Relaxed structures from a DFT study of interstitial B in MgO (Fm-3m)

They can include metastable forms and reference structures, such as a clean host or a free molecule. Learned potentials proposed many of the starting structures, and made any amorphous part.

A periodic cell (BMg39O39, charge +1), relaxed in r2SCAN:
79
Lattice="-6.306 4.204 6.306 -6.306 -6.306 4.204 6.306 4.204 6.306" pbc="T T T"
O -2.097 -2.18 2.126
O -0.018 0.01 2.119
Mg -2.132 -0.258 2.158
Mg -4.165 -4.223 4.177
O -4.182 -2.122 4.213
Mg -4.204 -0.022 4.223
Mg 0.009 -0.011 4.212
O -0.017 2.09 4.195
Mg 2.13 2.096 4.242
Mg -2.095 -2.147 4.251
O -2.091 -0.05 4.257
O -4.242 2.086 4.262
Mg -2.13 2.06 4.459
Mg -6.056 -4.211 6.314
O -4.128 -4.218 6.324
Mg -4.165 -2.079 6.316
O -2.089 -2.121 6.326
O -6.21 -2.034 6.327
Mg -6.264 0.014 6.312
O -4.178 0.014 6.321
Mg -2.09 -0.036 6.334
O 0.014 -0.008 6.309
O -6.312 2.104 6.343
Mg 0.029 2.098 6.333
O 2.112 2.097 6.323
Mg -6.29 4.208 6.319
O -4.182 4.186 6.322
Mg -2.088 4.214 6.331
O 0.007 4.192 6.313
Mg 2.111 4.196 6.329
Mg -4.228 2.1 6.353
O -2.091 2.096 6.381
O 4.216 4.217 6.358
O -8.398 -2.146 8.388
Mg -6.29 -2.117 8.407
O -4.183 -2.116 8.431
Mg -2.094 -2.137 8.408
Mg -8.391 -0.013 8.428
O -6.292 -0.016 8.422
Mg -4.211 -0.021 8.404
O -2.091 -0.023 8.362
Mg 0.047 -0.022 8.391
Mg -6.284 2.07 8.435
O -4.207 2.082 8.428
Mg -2.094 2.115 8.41
O 0.004 2.076 8.412
Mg 2.077 2.056 8.427
O 2.062 4.148 8.426
Mg -4.173 4.17 8.424
O -2.097 4.205 8.406
Mg -0.026 4.155 8.422
Mg -2.082 -0.009 10.29
O 0.095 -0.025 10.441
O -2.105 2.166 10.447
O -8.397 -0.02 10.511
Mg -6.314 -0.019 10.499
O -6.297 2.082 10.527
Mg -4.188 2.091 10.524
Mg 0.018 2.094 10.519
O -4.198 4.205 10.521
Mg -2.088 4.218 10.487
O 0.009 4.209 10.519
O -2.097 6.301 10.535
O -4.172 -0.015 10.553
Mg -0.025 6.3 10.56
O -1.562 0.504 12.107
Mg -8.4 -0.014 12.623
O -6.367 -0.015 12.622
Mg -6.312 2.106 12.619
O -4.171 2.058 12.619
Mg -2.081 2.323 12.606
Mg -4.21 4.212 12.611
O -2.091 4.254 12.616
Mg -2.095 6.295 12.619
Mg -4.447 -0.052 12.663
B -2.282 -0.187 12.794
O -6.305 2.083 14.714
Mg -4.197 2.076 14.72
O -4.169 4.175 14.692

A periodic cell (BMg39O39, charge +3), relaxed in HSE06:
79
Lattice="-6.306 4.204 6.306 -6.306 -6.306 4.204 6.306 4.204 6.306" pbc="T T T"
O -2.123 -2.144 2.146
Mg -2.138 -0.071 2.131
O 0.005 -0.044 2.126
Mg -2.017 -2.134 4.228
O -2.123 -0.051 4.226
Mg -4.207 0.047 4.227
O -4.203 2.096 4.219
O 0.002 2.086 4.243
Mg 0.014 -0.057 4.256
Mg -2.136 2.087 4.255
Mg 2.099 2.112 4.287
O -4.382 -2.301 4.403
B -5.24 -3.164 5.265
O -4.376 -4.023 6.127
O -6.107 -2.306 6.12
O -2.054 -2.105 6.329
O -4.182 0.009 6.322
Mg -2.043 0.023 6.323
O 0.023 -0.012 6.315
Mg -6.281 0.052 6.295
O -6.307 2.087 6.319
Mg -4.193 2.086 6.319
O -2.089 2.089 6.32
Mg 0.015 2.087 6.32
O 2.127 2.09 6.322
Mg -6.28 4.125 6.344
O -4.181 4.163 6.317
Mg -2.044 4.154 6.319
O 0.022 4.187 6.326
Mg 2.12 4.194 6.341
O 4.251 4.222 6.351
Mg -6.499 -4.418 6.519
Mg -3.984 -1.919 6.526
O -8.362 -2.123 8.383
O -6.279 -0.052 8.372
Mg -8.346 -0.028 8.363
Mg 0.027 -0.004 8.364
Mg -6.3 2.069 8.425
O -4.203 2.08 8.419
Mg -2.136 2.087 8.384
O 0.001 2.093 8.395
Mg 2.101 2.066 8.359
Mg -4.205 4.123 8.414
O -2.123 4.227 8.414
Mg 0.015 4.237 8.383
Mg -6.279 -2.124 8.486
O -4.181 -2.106 8.456
Mg -2.038 -2.101 8.482
Mg -4.195 0.023 8.465
O -2.057 -0.008 8.462
O 2.101 4.143 8.461
Mg -10.288 -0.216 10.321
Mg -0.199 2.294 10.322
O -8.358 -0.021 10.513
Mg -6.274 -0.016 10.519
O -4.201 -0.019 10.535
Mg -2.162 -0.003 10.544
O -6.283 2.077 10.518
Mg -4.211 2.094 10.522
O -2.127 2.098 10.514
O -4.208 4.239 10.485
O -0.001 4.223 10.513
Mg -2.143 4.251 10.509
O -2.128 6.324 10.492
Mg 0.004 6.311 10.518
O 0.207 0.175 10.71
Mg -8.324 0.006 12.615
O -6.283 -0.001 12.631
Mg -4.212 -0.019 12.628
O -2.125 -0.022 12.634
Mg -6.275 2.091 12.633
O -4.201 2.095 12.614
Mg -2.161 2.078 12.606
Mg -4.186 4.189 12.607
O -2.055 4.16 12.595
Mg -2.09 6.293 12.625
Mg -4.193 2.051 14.684
O -4.18 4.18 14.696
O -6.277 2.127 14.778

A periodic cell (BMg39O39, charge +2, net moment 1 μB), relaxed in HSE06:
79
Lattice="-6.306 4.204 6.306 -6.306 -6.306 4.204 6.306 4.204 6.306" pbc="T T T"
Mg -2.112 -0.145 1.948
O -2.102 -2.13 2.083
O -0.023 -0.009 2.092
B -2.744 1.465 3.565
O -2.302 0.12 4.006
O -4.09 1.91 4.007
Mg -4.237 -4.215 4.193
O -4.227 -2.142 4.2
Mg -2.128 -2.145 4.181
Mg -4.361 -0.149 4.186
Mg 0.04 0.015 4.178
O 0.142 2.108 4.21
Mg 2.144 2.094 4.196
Mg -1.57 2.632 4.731
O -0.062 4.152 6.241
Mg -6.266 -4.239 6.322
O -4.199 -4.222 6.286
O -6.34 -2.143 6.312
Mg -4.196 -2.121 6.29
O -2.113 -2.062 6.26
Mg -6.327 0.009 6.286
O -4.213 -0.003 6.269
Mg -2.128 0.02 6.337
O -0.038 0.008 6.268
O -6.276 2.093 6.252
Mg -4.187 2.079 6.335
O 2.127 2.078 6.308
O -4.197 4.167 6.267
Mg 2.085 4.171 6.27
Mg 0.127 2.048 6.44
O -2.092 2.111 6.446
O 2.034 4.148 8.344
O -4.177 -2.086 8.381
Mg -2.102 -2.105 8.384
O -8.402 -1.964 8.41
Mg -6.175 -1.97 8.351
Mg -8.418 0.032 8.39
O -6.292 0.032 8.382
Mg -4.191 0.018 8.39
O -2.103 -0.016 8.405
Mg -0.014 -0.031 8.414
Mg -6.294 2.099 8.393
O -4.208 2.099 8.411
O -0.004 2.069 8.447
Mg 2.097 2.069 8.409
Mg -4.213 4.188 8.416
O -2.117 4.208 8.438
Mg -0.036 4.172 8.395
Mg -2.104 2.094 8.457
O -2.106 -2.128 10.467
O -8.43 0.021 10.513
Mg -6.349 0.011 10.467
O -4.241 -0.019 10.469
Mg -2.136 -0.046 10.456
O -0.047 -0.039 10.54
O -2.125 2.037 10.55
Mg -0.046 2.045 10.524
O -6.351 2.134 10.494
Mg -4.221 2.1 10.498
O -4.201 4.184 10.504
Mg -2.122 4.185 10.508
O -0.045 4.178 10.501
O -2.107 6.308 10.489
Mg -0.062 6.28 10.47
Mg -8.46 -1.976 10.64
Mg -4.36 -0.017 12.46
Mg -8.427 0.021 12.617
O -6.352 -0.012 12.576
Mg -6.331 2.117 12.586
O -4.217 2.072 12.602
Mg -2.13 2.127 12.627
Mg -4.203 4.186 12.593
O -2.109 4.199 12.594
Mg -2.102 6.272 12.569
Mg 0.01 8.382 12.582
O -2.299 -0.195 12.73
O -6.281 2.061 14.684
Mg -4.193 2.132 14.68
O -4.233 4.196 14.7

A periodic cell (BMg39O39, charge +1), relaxed in HSE06:
79
Lattice="-6.306 4.204 6.306 -6.306 -6.306 4.204 6.306 4.204 6.306" pbc="T T T"
O -2.138 -2.125 2.131
O -0.094 -0.069 2.126
Mg -2.14 -0.028 2.121
Mg -4.224 -4.209 3.977
Mg -2.108 -2.096 4.23
Mg -4.217 0.024 4.193
O -2.123 0.017 4.221
Mg -0.015 0.013 4.199
O -4.21 2.099 4.202
Mg -2.132 2.118 4.239
O 0.021 2.119 4.192
O -4.213 -2.125 4.251
Mg 2.132 2.158 4.469
O -4.742 -4.706 5.804
O -4.202 4.141 6.243
Mg -6.561 -4.196 6.314
O -6.286 -2.114 6.318
O -2.067 -2.047 6.321
Mg -4.177 -1.839 6.348
Mg -6.336 0.026 6.309
Mg -2.078 0.046 6.308
O 0.006 0.038 6.304
O -4.216 0.076 6.312
O -6.311 2.104 6.332
Mg -4.212 2.105 6.292
O -2.098 2.122 6.326
Mg -0.023 2.129 6.338
O 4.182 4.213 6.324
O 2.097 2.126 6.386
B -4.025 -4.022 6.492
O -8.413 -2.091 8.407
Mg -6.314 -2.094 8.419
Mg -2.103 -2.083 8.428
Mg -8.401 -0.002 8.401
O -6.32 0.003 8.415
Mg -4.216 0.027 8.445
O -2.129 0.016 8.393
Mg -0.044 0.006 8.394
Mg -6.354 2.085 8.431
O -4.215 2.056 8.432
Mg -2.095 2.099 8.43
O -0.014 2.116 8.424
Mg 2.085 2.123 8.422
Mg -4.223 3.979 8.418
Mg 0.008 4.192 8.427
O 2.091 4.204 8.427
O -2.135 4.25 8.424
O -4.215 -2.052 8.454
O -0.096 0.019 10.443
Mg -8.424 -2.087 10.523
O -6.315 -2.085 10.531
Mg -0.018 -2.094 10.517
Mg -6.301 0.007 10.504
O -4.217 0.021 10.529
Mg -2.141 0.01 10.486
O -6.307 2.102 10.53
Mg -4.212 2.103 10.546
O -2.122 2.125 10.525
Mg -0.015 2.1 10.526
Mg -2.11 4.226 10.518
O -0.006 4.21 10.522
O -4.215 4.26 10.495
Mg -4.211 -2.053 10.554
O -8.444 0.008 10.557
O -2.066 6.323 10.563
Mg 0.024 6.32 10.56
O -6.244 0.01 12.627
Mg -4.212 0.011 12.626
O -2.178 0.017 12.626
O -4.209 2.128 12.618
Mg -2.129 2.141 12.618
Mg -6.282 2.153 12.618
Mg -4.211 4.211 12.623
O -2.112 4.221 12.618
Mg -8.158 0.051 12.663
Mg -2.077 6.325 12.657
O -6.315 2.11 14.709
Mg -4.218 2.078 14.701
O -4.215 4.208 14.663

A periodic cell (BMg39O39, net moment 1 μB), relaxed in HSE06:
79
Lattice="-6.306 4.204 6.306 -6.306 -6.306 4.204 6.306 4.204 6.306" pbc="T T T"
Mg -0.014 0.003 0.014
O -2.128 -2.159 2.129
Mg -2.205 -0.205 2.142
O -0.045 0.011 2.124
Mg -4.194 -4.232 4.184
O -4.215 -2.133 4.225
Mg -4.239 -0.031 4.231
Mg -0.033 -0.011 4.217
O 0.013 2.091 4.242
Mg 2.101 2.089 4.245
Mg -2.121 -2.139 4.251
O -2.128 -0.079 4.28
O -4.29 2.075 4.277
Mg -2.144 2.067 4.436
Mg -6.123 -4.201 6.342
O -4.172 -4.222 6.327
Mg -4.196 -2.088 6.323
O -2.115 -2.133 6.334
Mg -6.295 0.013 6.319
O -4.204 0.008 6.332
Mg -2.118 -0.041 6.341
O -0.011 -0.023 6.317
O -6.342 2.099 6.346
Mg -4.252 2.093 6.346
Mg 0.003 2.087 6.335
O 2.09 2.078 6.329
O -4.207 4.175 6.326
Mg -2.117 4.214 6.327
O -0.025 4.187 6.32
Mg 2.07 4.175 6.332
O 4.18 4.17 6.31
O -6.217 -2.012 6.361
O -2.116 2.09 6.372
Mg -2.118 -2.151 8.407
O -8.419 -2.088 8.439
Mg -6.316 -2.114 8.422
O -4.206 -2.12 8.436
Mg -8.42 -0.006 8.433
O -6.328 0 8.429
Mg -4.251 -0.02 8.405
O -2.128 -0.034 8.381
Mg 0.013 -0.036 8.397
Mg 2.042 2.043 8.437
Mg -6.321 2.089 8.437
O -4.241 2.087 8.418
Mg -2.126 2.105 8.408
O -0.035 2.057 8.412
Mg -0.056 4.14 8.432
O 1.989 4.091 8.434
Mg -4.208 4.173 8.424
O -2.125 4.211 8.394
Mg -2.164 -0.066 10.326
O 0.11 -0.058 10.407
O -2.155 2.204 10.41
O -8.422 -0.008 10.523
Mg -6.335 -0.018 10.507
O -4.238 -0.026 10.508
Mg -0.047 2.047 10.543
O -6.319 2.081 10.53
Mg -4.206 2.086 10.523
O -4.236 4.201 10.522
Mg -2.124 4.21 10.489
O -0.03 4.192 10.529
O -2.123 6.284 10.527
Mg -0.042 6.287 10.554
O -1.562 0.529 12.004
Mg -4.415 -0.104 12.647
Mg -8.426 -0.018 12.623
O -6.369 -0.027 12.624
Mg -6.325 2.087 12.621
O -4.197 2.051 12.622
Mg -2.096 2.279 12.639
Mg -4.23 4.194 12.612
O -2.117 4.233 12.619
Mg -2.122 6.284 12.622
B -2.257 -0.148 12.834
O -6.327 2.069 14.708
Mg -4.216 2.062 14.722
O -4.194 4.171 14.688

A periodic cell (BMg39O39, charge -1, net moment 2 μB), relaxed in HSE06:
79
Lattice="-6.306 4.204 6.306 -6.306 -6.306 4.204 6.306 4.204 6.306" pbc="T T T"
O -2.125 -2.14 2.132
O 0.029 -0.054 2.121
Mg -2.164 -0.146 2.162
Mg -4.197 -4.237 4.189
O -4.223 -2.144 4.234
Mg -2.129 -2.139 4.248
Mg -4.25 -0.046 4.233
Mg -0.035 -0.013 4.222
Mg 2.101 2.093 4.248
O -2.134 -0.102 4.306
Mg -2.16 2.048 4.346
O -4.307 2.064 4.298
O 0.029 2.093 4.262
O -4.187 -4.228 6.331
Mg -4.198 -2.095 6.329
O -2.115 -2.141 6.339
Mg -6.302 0.008 6.324
O -4.193 0.013 6.336
Mg -2.121 -0.034 6.342
O -0.026 -0.015 6.323
O -6.347 2.087 6.34
Mg -4.244 2.087 6.337
O -2.115 2.089 6.339
Mg -0.009 2.088 6.331
O 2.086 2.081 6.337
O 4.187 4.142 6.281
Mg -6.314 4.193 6.315
O -4.193 4.165 6.317
Mg -2.115 4.204 6.317
O -0.022 4.185 6.323
Mg 2.08 4.181 6.348
Mg -6.17 -4.279 6.381
O -6.164 -1.961 6.412
Mg -2.114 -2.153 8.412
Mg -6.315 -2.109 8.417
O -4.195 -2.122 8.448
Mg -8.422 0.003 8.434
O -6.336 0.013 8.439
Mg -4.25 -0.02 8.405
O -2.128 -0.038 8.394
Mg 0.009 -0.038 8.396
Mg -6.314 2.084 8.434
O -4.237 2.079 8.399
Mg -2.128 2.099 8.396
O -0.042 2.055 8.415
Mg -0.048 4.138 8.446
O 1.994 4.099 8.443
Mg -4.2 4.163 8.419
O -2.122 4.218 8.381
O -8.421 -2.069 8.458
Mg 2.039 2.055 8.454
Mg -2.18 -0.081 10.373
O 0.143 -0.111 10.36
O -2.21 2.24 10.362
O -8.422 -0.005 10.528
Mg -6.33 -0.02 10.515
O -4.264 -0.023 10.48
O -6.329 2.083 10.534
Mg -4.218 2.091 10.514
O -4.241 4.216 10.523
Mg -2.128 4.206 10.495
O -0.04 4.185 10.535
O -2.123 6.274 10.521
Mg -0.041 6.277 10.547
Mg -0.113 1.984 10.623
O -1.429 0.665 11.934
Mg -8.427 -0.023 12.621
O -6.354 -0.029 12.624
Mg -6.328 2.089 12.624
O -4.262 2.132 12.616
Mg -4.241 4.206 12.614
O -2.125 4.222 12.624
Mg -2.126 6.284 12.631
Mg -4.356 -0.06 12.667
B -2.218 -0.112 12.722
Mg -2.176 2.236 12.678
O -6.33 2.054 14.699
Mg -4.224 2.063 14.723
O -4.188 4.183 14.688

A periodic cell (BMg39O39, charge -2, net moment 1 μB), relaxed in HSE06:
79
Lattice="-6.306 4.204 6.306 -6.306 -6.306 4.204 6.306 4.204 6.306" pbc="T T T"
O -2.127 -2.124 2.132
Mg -2.148 -0.094 2.115
O 0.07 -0.09 2.121
Mg -4.2 -4.237 4.197
O -4.226 -2.146 4.241
Mg -2.13 -2.12 4.241
Mg -4.254 -0.053 4.236
Mg -0.039 -0.005 4.211
Mg 2.091 2.092 4.24
O -2.137 -0.088 4.292
O -4.329 2.048 4.312
Mg -2.162 2.088 4.29
O 0.046 2.091 4.282
O 4.195 4.064 6.21
O -4.198 -4.23 6.327
Mg -4.197 -2.104 6.333
O -2.114 -2.14 6.336
Mg -6.308 -0.003 6.334
O -4.183 0.008 6.338
Mg -2.121 -0.026 6.331
O -0.038 -0.012 6.325
O -6.349 2.067 6.338
Mg -4.24 2.076 6.333
O -2.114 2.088 6.325
Mg -0.012 2.087 6.332
O 2.085 2.075 6.343
Mg -6.312 4.164 6.317
O -4.188 4.153 6.319
Mg -2.111 4.211 6.329
O -0.014 4.186 6.333
Mg -6.223 -4.287 6.361
Mg 2.088 4.177 6.357
O -6.132 -1.947 6.46
Mg -2.112 -2.164 8.399
Mg -6.311 -2.111 8.434
O -2.123 -0.051 8.403
Mg -4.24 -0.025 8.411
Mg 0.001 -0.043 8.404
O -0.049 2.048 8.413
Mg -6.31 2.08 8.436
O -4.241 2.066 8.383
Mg -2.133 2.086 8.382
Mg -4.196 4.159 8.423
O -2.119 4.236 8.363
O -4.187 -2.128 8.456
O -8.418 -1.993 8.532
Mg -8.421 0.025 8.451
O -6.332 0.023 8.452
Mg 2.031 2.057 8.464
Mg -0.048 4.136 8.453
O 1.98 4.089 8.457
O -2.256 2.3 10.288
Mg -2.179 -0.178 10.426
O 0.16 -0.164 10.357
O -8.421 0.018 10.545
Mg -6.322 -0.016 10.526
O -4.276 -0.023 10.466
O -6.33 2.087 10.537
Mg -4.205 2.091 10.518
O -4.253 4.228 10.527
Mg -2.139 4.207 10.502
O -0.047 4.174 10.543
O -2.125 6.257 10.502
Mg -0.041 6.264 10.542
Mg -0.191 1.966 10.653
O -1.396 0.822 11.813
Mg -8.424 -0.022 12.618
O -6.334 -0.028 12.626
Mg -6.324 2.088 12.621
O -4.29 2.163 12.621
Mg -4.245 4.207 12.617
O -2.129 4.207 12.638
Mg -2.128 6.263 12.627
Mg -4.289 -0.057 12.676
B -2.159 -0.056 12.664
Mg -2.212 2.184 12.791
O -6.325 2.04 14.691
Mg -4.225 2.059 14.733
O -4.191 4.191 14.694

A periodic cell (BMg39O39, charge -3), relaxed in HSE06:
79
Lattice="-6.306 4.204 6.306 -6.306 -6.306 4.204 6.306 4.204 6.306" pbc="T T T"
O -2.142 -2.114 2.089
O -0.122 -0.127 2.112
Mg -2.122 -0.001 2.105
O -4.245 -1.994 4.091
Mg -6.3 -6.272 4.22
Mg -4.221 -4.195 4.167
Mg -2.143 -2.118 4.203
Mg -4.228 0.01 4.177
O -2.131 -0.004 4.186
Mg -0.016 -0.001 4.203
O -4.212 2.07 4.174
Mg -2.126 2.103 4.206
O -0.125 2.104 4.322
Mg 1.985 2.211 4.252
O -4.2 4.07 6.191
Mg -6.346 -4.191 6.293
B -4.235 -4.179 6.277
Mg -4.222 -2.066 6.284
O -6.424 -1.985 6.258
O -1.982 -1.991 6.3
Mg -6.355 0.031 6.259
O -4.215 -0.002 6.283
Mg -2.095 0.008 6.291
O -2.138 2.047 6.276
Mg -4.207 2.068 6.294
Mg -0.038 2.115 6.328
O 2.086 2.132 6.317
O -0.022 0.025 6.353
O -6.264 2.092 6.352
O -1.895 3.983 8.222
Mg -4.299 4.161 8.307
O -8.414 -2.101 8.381
Mg -6.296 -2.108 8.356
Mg -2.098 -2.086 8.409
Mg -8.403 -0.005 8.378
O -6.298 0.006 8.366
Mg -4.215 0.021 8.396
O -2.133 0.019 8.395
Mg -0.016 0.007 8.401
Mg -6.332 2.075 8.417
O -4.22 2.087 8.406
Mg -2.1 2.079 8.392
O 0.035 2.07 8.387
Mg 2.087 2.109 8.386
Mg 0.011 4.199 8.381
O 2.093 4.236 8.378
O -4.195 -1.977 8.516
O -3.333 5.47 9.269
O -8.293 -0.012 10.38
O -0.11 0.044 10.415
Mg -2.235 4.357 10.38
Mg -8.409 -2.108 10.489
O -6.265 -2.09 10.465
Mg -4.199 -2.067 10.516
Mg -6.291 -0.01 10.472
O -4.213 0.039 10.528
Mg -2.124 0.026 10.5
O -6.345 2.058 10.504
Mg -4.23 2.094 10.522
O -2.141 2.119 10.49
Mg -0.035 2.134 10.49
O -0.017 4.242 10.478
Mg 0.018 6.34 10.526
O -2.113 -2.038 10.56
O -4.382 3.998 10.73
O -1.882 6.496 10.748
Mg -8.362 0.112 12.48
O -6.296 0.016 12.594
Mg -4.212 0.01 12.611
O -2.12 0.016 12.615
Mg -6.281 2.137 12.608
Mg -2.134 2.15 12.574
Mg -4.228 4.213 12.639
O -2.142 4.243 12.612
Mg -2.089 6.344 12.644
O -4.207 2.06 12.663
Mg -4.2 2.091 14.707
O -6.261 2.15 14.717
O -4.198 4.203 14.708

A periodic cell (BMg39O39, charge +3), relaxed in DD-RSH-CAM:
79
Lattice="-6.306 4.204 6.306 -6.306 -6.306 4.204 6.306 4.204 6.306" pbc="T T T"
O -2.123 -2.144 2.143
Mg -2.144 -0.073 2.132
O 0.001 -0.046 2.127
Mg -2.014 -2.135 4.226
O -2.121 -0.051 4.225
Mg -4.206 0.05 4.228
O -4.201 2.092 4.22
O 0.002 2.085 4.244
Mg 0.019 -0.055 4.256
Mg -2.134 2.091 4.254
Mg 2.101 2.113 4.29
O -4.393 -2.315 4.413
B -5.242 -3.163 5.264
O -4.391 -4.01 6.117
O -6.094 -2.315 6.112
O -2.049 -2.106 6.329
O -4.18 0.013 6.324
Mg -2.044 0.021 6.316
O 0.023 -0.011 6.315
Mg -6.279 0.057 6.295
O -6.304 2.088 6.32
Mg -4.188 2.089 6.319
O -2.09 2.087 6.32
Mg 0.009 2.089 6.321
O 2.124 2.088 6.32
Mg -6.278 4.12 6.343
O -4.178 4.164 6.316
Mg -2.044 4.153 6.324
O 0.023 4.189 6.326
Mg 2.121 4.196 6.34
O 4.251 4.218 6.349
Mg -6.501 -4.417 6.516
Mg -3.982 -1.919 6.522
O -8.363 -2.124 8.384
O -6.279 -0.052 8.375
Mg -8.341 -0.03 8.362
Mg 0.028 -0.004 8.358
Mg -6.301 2.069 8.428
O -4.203 2.084 8.42
Mg -2.135 2.085 8.385
O -0.001 2.092 8.396
Mg 2.1 2.064 8.354
Mg -4.206 4.123 8.413
O -2.124 4.229 8.414
Mg 0.016 4.232 8.384
Mg -6.281 -2.125 8.491
O -4.181 -2.103 8.456
Mg -2.036 -2.098 8.482
Mg -4.197 0.025 8.464
O -2.056 -0.005 8.459
O 2.099 4.144 8.46
Mg -10.29 -0.213 10.322
Mg -0.199 2.292 10.325
O -8.356 -0.023 10.514
Mg -6.271 -0.015 10.519
O -4.199 -0.018 10.535
Mg -2.166 -0.006 10.543
O -6.287 2.079 10.52
Mg -4.215 2.093 10.522
O -2.13 2.097 10.514
O -4.206 4.238 10.486
O 0 4.226 10.512
Mg -2.144 4.251 10.507
O -2.124 6.322 10.497
Mg 0.007 6.311 10.518
O 0.215 0.185 10.723
Mg -8.322 0.007 12.617
O -6.288 -0.003 12.63
Mg -4.215 -0.02 12.629
O -2.129 -0.023 12.634
Mg -6.27 2.091 12.632
O -4.198 2.092 12.616
Mg -2.164 2.079 12.606
Mg -4.185 4.184 12.608
O -2.056 4.163 12.597
Mg -2.09 6.293 12.627
Mg -4.197 2.049 14.686
O -4.178 4.178 14.694
O -6.279 2.126 14.774

A periodic cell (BMg39O39, charge +2, net moment 1 μB), relaxed in DD-RSH-CAM:
79
Lattice="-6.306 4.204 6.306 -6.306 -6.306 4.204 6.306 4.204 6.306" pbc="T T T"
Mg -2.115 -0.148 1.948
O -2.103 -2.13 2.082
O -0.017 -0.01 2.093
B -2.743 1.464 3.566
O -2.321 0.124 3.988
O -4.084 1.891 3.987
Mg -4.237 -4.21 4.194
Mg -2.128 -2.154 4.181
O -4.229 -2.14 4.201
Mg -4.363 -0.15 4.183
Mg 0.051 0.014 4.177
O 0.142 2.11 4.211
Mg 2.14 2.096 4.197
Mg -1.556 2.647 4.742
O -0.064 4.151 6.238
Mg -6.255 -4.24 6.322
O -4.195 -4.222 6.287
O -6.338 -2.141 6.314
Mg -4.192 -2.119 6.29
O -2.112 -2.062 6.262
Mg -6.326 0.015 6.283
O -4.213 -0.001 6.274
Mg -2.13 0.02 6.348
O -0.039 0.011 6.268
O -6.277 2.095 6.251
Mg -4.187 2.079 6.344
O 2.123 2.075 6.308
O -4.193 4.169 6.269
Mg 2.085 4.169 6.274
O 4.201 4.175 6.266
Mg 0.131 2.046 6.446
O -2.09 2.115 6.442
Mg -6.169 -1.963 8.349
O 2.021 4.135 8.333
O -4.18 -2.083 8.383
Mg -2.107 -2.106 8.389
O -8.399 -1.962 8.41
Mg -8.416 0.03 8.388
O -6.29 0.031 8.382
Mg -4.193 0.019 8.396
O -2.106 -0.017 8.41
Mg -0.014 -0.032 8.415
Mg -6.295 2.098 8.398
O -4.208 2.098 8.413
Mg -2.103 2.095 8.448
O -0.004 2.063 8.444
Mg 2.095 2.068 8.409
Mg -4.209 4.186 8.419
O -2.116 4.211 8.434
Mg -0.035 4.168 8.395
O -8.429 0.02 10.516
Mg -6.349 0.012 10.466
O -4.243 -0.019 10.472
Mg -2.137 -0.049 10.452
O -0.047 -0.04 10.54
O -2.123 2.035 10.545
Mg -0.049 2.042 10.524
O -6.351 2.134 10.496
Mg -4.217 2.1 10.499
O -4.197 4.184 10.504
Mg -2.119 4.186 10.504
O -0.043 4.177 10.501
O -2.109 6.309 10.489
Mg -0.069 6.281 10.47
Mg -8.459 -1.969 10.644
Mg -4.361 -0.022 12.459
Mg -8.424 0.022 12.619
O -6.35 -0.011 12.576
Mg -6.331 2.12 12.587
O -4.216 2.078 12.603
Mg -2.129 2.136 12.624
Mg -4.202 4.189 12.591
O -2.11 4.2 12.59
Mg -2.108 6.269 12.568
Mg 0.013 8.381 12.582
O -2.318 -0.215 12.736
O -6.284 2.061 14.685
Mg -4.193 2.142 14.679
O -4.233 4.197 14.7

A periodic cell (BMg39O39, charge +1), relaxed in DD-RSH-CAM:
79
Lattice="-6.306 4.204 6.306 -6.306 -6.306 4.204 6.306 4.204 6.306" pbc="T T T"
O -2.133 -2.126 2.133
O -0.102 -0.078 2.127
Mg -2.14 -0.033 2.122
Mg -4.227 -4.214 3.977
O -4.217 -2.12 4.248
Mg -2.114 -2.099 4.235
Mg -4.215 0.031 4.19
O -2.123 0.017 4.223
Mg -0.013 0.017 4.198
O -4.212 2.1 4.202
Mg -2.136 2.119 4.236
O 0.018 2.121 4.19
Mg 2.131 2.159 4.478
O -4.743 -4.707 5.803
O -4.206 4.131 6.233
Mg -6.565 -4.201 6.306
O -6.289 -2.11 6.314
O -2.062 -2.042 6.321
Mg -6.338 0.032 6.309
Mg -2.073 0.049 6.309
O 0.007 0.038 6.305
O -4.215 0.073 6.311
O -6.314 2.105 6.331
Mg -4.213 2.099 6.29
O -2.097 2.122 6.321
Mg -0.027 2.128 6.338
O 4.179 4.21 6.322
Mg -4.176 -1.827 6.35
O 2.096 2.126 6.379
B -4.036 -4.032 6.481
O -8.407 -2.09 8.406
Mg -6.307 -2.095 8.415
Mg -2.099 -2.082 8.426
Mg -8.403 -0.001 8.399
O -6.324 0.004 8.418
Mg -4.217 0.037 8.449
O -2.131 0.018 8.395
Mg -0.049 0.008 8.393
Mg -6.354 2.085 8.433
O -4.211 2.065 8.434
Mg -2.089 2.096 8.427
O -0.009 2.12 8.421
Mg 2.092 2.122 8.413
Mg -4.23 3.977 8.413
O -2.135 4.248 8.424
Mg 0.012 4.191 8.426
O 2.092 4.202 8.429
O -4.209 -2.044 8.462
O -0.101 0.018 10.434
Mg -8.428 -2.086 10.524
O -6.315 -2.087 10.53
Mg -0.023 -2.094 10.519
Mg -6.292 0.006 10.504
O -4.212 0.018 10.53
Mg -2.137 0.011 10.483
O -6.311 2.101 10.533
Mg -4.215 2.095 10.549
O -2.127 2.128 10.522
Mg -0.018 2.099 10.524
Mg -2.111 4.23 10.515
O -0.003 4.211 10.521
O -4.214 4.255 10.499
Mg -4.211 -2.05 10.558
O -8.438 0.007 10.558
O -2.063 6.326 10.571
Mg 0.025 6.321 10.563
O -6.246 0.01 12.628
Mg -4.211 0.011 12.626
O -2.173 0.016 12.625
O -4.212 2.129 12.617
Mg -2.135 2.14 12.617
Mg -6.281 2.159 12.622
Mg -4.213 4.208 12.635
O -2.112 4.217 12.617
Mg -8.146 0.052 12.668
Mg -2.075 6.322 12.661
O -6.311 2.111 14.712
Mg -4.214 2.074 14.698
O -4.218 4.206 14.674
